Relaxed structures: Ni2GeO4

In Ni2GeO4, one Ni atom in 8 was replaced by Sc, Zr or Rh. All runs used one cell of 28 atoms, in which the atoms and the lattice relaxed.

Sc substituting for Ni in Ni2GeO4 (Fd-3m), 1 in 8, spin-polarized, relaxed in r2SCAN:
{"group": "P2/m", "cell": {"a": 5.857, "b": 5.873, "c": 8.284, "beta": 90.09}, "sites": [["Ge", "2m", 0.2549, 0, 0.1214], ["Ge", "2n", 0.2507, 0.5, 0.3693], ["Ni", "1b", 0, 0.5, 0], ["Ni", "1e", 0.5, 0.5, 0], ["Ni", "1g", 0.5, 0, 0.5], ["Ni", "4o", 0.2521, 0.2507, 0.7521], ["O", "2m", 0.0042, 0, 0.2468], ["O", "2m", 0.4991, 0, 0.7497], ["O", "2n", 0.002, 0.5, 0.7513], ["O", "2n", 0.4992, 0.5, 0.7516], ["O", "4o", 0.2507, 0.2549, 0.4979], ["O", "4o", 0.251, 0.2504, 0], ["Sc", "1c", 0, 0, 0.5]]}

Sc substituting for Ni in Ni2GeO4 (Fd-3m), 1 in 8, spin-polarized, relaxed in PBEsol:
{"group": "P2/m", "cell": {"a": 5.83, "b": 5.86, "c": 8.255, "beta": 90.43}, "sites": [["Ge", "2m", 0.2564, 0, 0.1201], ["Ge", "2n", 0.2537, 0.5, 0.3687], ["Ni", "1b", 0, 0.5, 0], ["Ni", "1e", 0.5, 0.5, 0], ["Ni", "1g", 0.5, 0, 0.5], ["Ni", "4o", 0.2496, 0.2498, 0.7511], ["O", "2m", 0.004, 0, 0.2462], ["O", "2m", 0.4944, 0, 0.7481], ["O", "2n", 0.0036, 0.5, 0.7526], ["O", "2n", 0.4939, 0.5, 0.7534], ["O", "4o", 0.2512, 0.2537, 0.9978], ["O", "4o", 0.2529, 0.2534, 0.4987], ["Sc", "1c", 0, 0, 0.5]]}

Zr substituting for Ni in Ni2GeO4 (Fd-3m), 1 in 8, spin-polarized, relaxed in r2SCAN:
{"group": "P2/m", "cell": {"a": 5.875, "b": 5.93, "c": 8.34, "beta": 90.36}, "sites": [["Ge", "2m", 0.2601, 0, 0.1196], ["Ge", "2n", 0.2482, 0.5, 0.3628], ["Ni", "1b", 0, 0.5, 0], ["Ni", "1e", 0.5, 0.5, 0], ["Ni", "1g", 0.5, 0, 0.5], ["Ni", "4o", 0.2541, 0.2507, 0.7533], ["O", "2m", 0.0091, 0, 0.2466], ["O", "2m", 0.4962, 0, 0.7486], ["O", "2n", 0.0075, 0.5, 0.7548], ["O", "2n", 0.4992, 0.5, 0.7529], ["O", "4o", 0.2476, 0.2591, 0.4945], ["O", "4o", 0.2517, 0.2498, 0.0004], ["Zr", "1c", 0, 0, 0.5]]}

Zr substituting for Ni in Ni2GeO4 (Fd-3m), 1 in 8, spin-polarized, relaxed in PBEsol:
{"group": "P2/m", "cell": {"a": 5.846, "b": 5.905, "c": 8.302, "beta": 91.0}, "sites": [["Ge", "2m", 0.2632, 0, 0.1178], ["Ge", "2n", 0.2539, 0.5, 0.3612], ["Ni", "1b", 0, 0.5, 0], ["Ni", "1e", 0.5, 0.5, 0], ["Ni", "1g", 0.5, 0, 0.5], ["Ni", "4o", 0.2482, 0.2485, 0.7507], ["O", "2m", 0.0117, 0, 0.2456], ["O", "2m", 0.4903, 0, 0.7462], ["O", "2n", 0.0075, 0.5, 0.7554], ["O", "2n", 0.4914, 0.5, 0.7543], ["O", "4o", 0.2509, 0.2578, 0.4948], ["O", "4o", 0.2519, 0.2532, 0.9979], ["Zr", "1c", 0, 0, 0.5]]}

Rh substituting for Ni in Ni2GeO4 (Fd-3m), 1 in 8, spin-polarized, relaxed in PBEsol:
{"group": "P2/m", "cell": {"a": 5.849, "b": 5.818, "c": 8.237, "beta": 90.43}, "sites": [["Ge", "2m", 0.2531, 0, 0.375], ["Ge", "2n", 0.2437, 0.5, 0.1297], ["Ni", "1d", 0.5, 0, 0], ["Ni", "1f", 0, 0.5, 0.5], ["Ni", "1h", 0.5, 0.5, 0.5], ["Ni", "4o", 0.2555, 0.2509, 0.7467], ["O", "2m", 0.0051, 0, 0.7523], ["O", "2m", 0.4979, 0, 0.7524], ["O", "2n", 0.0084, 0.5, 0.7477], ["O", "2n", 0.4997, 0.5, 0.7491], ["O", "4o", 0.2485, 0.2468, 0.9982], ["O", "4o", 0.2501, 0.2534, 0.4998], ["Rh", "1a", 0, 0, 0]]}

Rh substituting for Ni in Ni2GeO4 (Fd-3m), 1 in 8, spin-polarized, relaxed in r2SCAN (second run):
{"group": "P2/m", "cell": {"a": 5.819, "b": 5.822, "c": 8.355, "beta": 90.84}, "sites": [["Ge", "2m", 0.2524, 0, 0.1174], ["Ge", "2n", 0.2504, 0.5, 0.3712], ["Ni", "1b", 0, 0.5, 0], ["Ni", "1e", 0.5, 0.5, 0], ["Ni", "1g", 0.5, 0, 0.5], ["Ni", "4o", 0.2508, 0.2494, 0.7524], ["O", "2m", 0.0029, 0, 0.7732], ["O", "2m", 0.4982, 0, 0.2498], ["O", "2n", 0.0012, 0.5, 0.7519], ["O", "2n", 0.4996, 0.5, 0.2506], ["O", "4o", 0.2538, 0.2537, 0.5001], ["O", "4o", 0.2547, 0.2538, 0.9973], ["Rh", "1c", 0, 0, 0.5]]}
